Monoclinic CuGaCl4 from first principles

CuGaCl4 was modelled from CuInCl4 (C2/m; itself made from MgCl2 by substitution) by replacing In by Ga.

Method
Quantum ESPRESSO relaxed the cell in PBE+D3(BJ), with GBRV 1.5 ultrasoft PBE pseudopotentials, cutoffs of 50 Ry for the orbitals and 400 Ry for the density, and Gaussian smearing of 0.1 eV.

Computing times, on virtual CPUs of a shared server
Method | k-points | One run
PBE+D3(BJ) (Quantum ESPRESSO) | 11×11×6 | 3.3 min on 16 CPUs
One run is the wall time to compute the 6-atom cell from scratch, at fixed geometry with those k-points, plus any analysis of its bands, orbitals and charges, which differs between methods.

A machine-learned potential finds that this structure, once disturbed, distorts and gains at least 27 meV per atom.

Structure
The crystal is monoclinic (C2/m). Its primitive cell in extended XYZ format, in Å:
6
Lattice="5.8339 -1.7774 -0.0967 5.8339 1.7774 -0.0967 -1.122 0 6.0924" pbc="T T T"
Cl 4.337 0 0.828
Cl 0.977 0 2.331
Cl 9.569 0 3.568
Cl 6.208 0 5.07
Cu 0 0 0
Ga 5.273 0 2.949

Ga has 6 Cl at 2.32 to 2.46 Å; Cu has 6 Cl at 2.50 to 2.53 Å.

Properties
Property | PBE+D3(BJ)
Formation energy (eV/atom) | −0.884
Volume per atom (Å³) | 20.99